Relaxed structures: ZnSiN2

Biaxial strain was applied to ZnSiN2 in the (010) plane. Positive strain is tensile. Indices refer to the conventional cell of the ordered crystal (Pna21). The atoms and the rest of the lattice relaxed, so that the only stress is the imposed one.

ZnSiN2 (Pna21), +0.8% biaxial strain in the (010) plane, relaxed in r2SCAN (VASP):
{"group": "Pna2_1", "cell": {"a": 5.279, "b": 6.223, "c": 5.065}, "sites": [["N", "4a", 0.0558, 0.5988, 0.1493], ["N", "4a", 0.1095, 0.1518, 0.0888], ["Si", "4a", 0.0724, 0.6252, 0.4936], ["Zn", "4a", 0.0855, 0.1246, 0.4943]]}

ZnSiN2 (Pna21), +0.8% biaxial strain in the (010) plane, relaxed in PBEsol (VASP):
{"group": "Pna2_1", "cell": {"a": 5.282, "b": 6.207, "c": 5.069}, "sites": [["N", "4a", 0.0572, 0.6003, 0.1483], ["N", "4a", 0.1083, 0.1504, 0.0906], ["Si", "4a", 0.073, 0.6252, 0.4938], ["Zn", "4a", 0.0855, 0.1246, 0.4933]]}

ZnSiN2 (Pna21), +1.6% biaxial strain in the (010) plane, relaxed in r2SCAN (VASP):
{"group": "Pna2_1", "cell": {"a": 5.321, "b": 6.192, "c": 5.106}, "sites": [["N", "4a", 0.0563, 0.599, 0.1503], ["N", "4a", 0.1112, 0.1516, 0.0885], ["Si", "4a", 0.072, 0.6252, 0.4934], ["Zn", "4a", 0.0866, 0.1246, 0.4938]]}

ZnSiN2 (Pna21), +1.6% biaxial strain in the (010) plane, relaxed in PBEsol (VASP):
{"group": "Pna2_1", "cell": {"a": 5.324, "b": 6.175, "c": 5.11}, "sites": [["N", "4a", 0.0577, 0.6005, 0.1493], ["N", "4a", 0.11, 0.1502, 0.0904], ["Si", "4a", 0.0727, 0.6252, 0.4936], ["Zn", "4a", 0.087, 0.1246, 0.4926]]}

ZnSiN2 (Pna21), +2.4% biaxial strain in the (010) plane, relaxed in r2SCAN (VASP):
{"group": "Pna2_1", "cell": {"a": 5.363, "b": 6.163, "c": 5.146}, "sites": [["N", "4a", 0.0567, 0.5992, 0.1512], ["N", "4a", 0.1129, 0.1515, 0.0882], ["Si", "4a", 0.0716, 0.6252, 0.4932], ["Zn", "4a", 0.0873, 0.1245, 0.4934]]}

ZnSiN2 (Pna21), +2.4% biaxial strain in the (010) plane, relaxed in PBEsol (VASP):
{"group": "Pna2_1", "cell": {"a": 5.366, "b": 6.145, "c": 5.15}, "sites": [["N", "4a", 0.0581, 0.6008, 0.1502], ["N", "4a", 0.1116, 0.15, 0.0901], ["Si", "4a", 0.0724, 0.6252, 0.4934], ["Zn", "4a", 0.0882, 0.1245, 0.4922]]}

ZnSiN2 (Pna21), +2.4% biaxial strain in the (010) plane, other dimensions held, relaxed in r2SCAN (VASP):
{"group": "Pna2_1", "cell": {"a": 5.363, "b": 6.258, "c": 5.146}, "sites": [["N", "4a", 0.0554, 0.5983, 0.1506], ["N", "4a", 0.1121, 0.1526, 0.0876], ["Si", "4a", 0.0713, 0.6251, 0.4934], ["Zn", "4a", 0.0864, 0.1241, 0.4945]]}

ZnSiN2 (Pna21), +2.4% biaxial strain in the (010) plane, other dimensions held, relaxed in PBEsol (VASP):
{"group": "Pna2_1", "cell": {"a": 5.366, "b": 6.241, "c": 5.15}, "sites": [["N", "4a", 0.0568, 0.5997, 0.1497], ["N", "4a", 0.1107, 0.151, 0.0894], ["Si", "4a", 0.0721, 0.6252, 0.4936], ["Zn", "4a", 0.087, 0.1247, 0.4934]]}
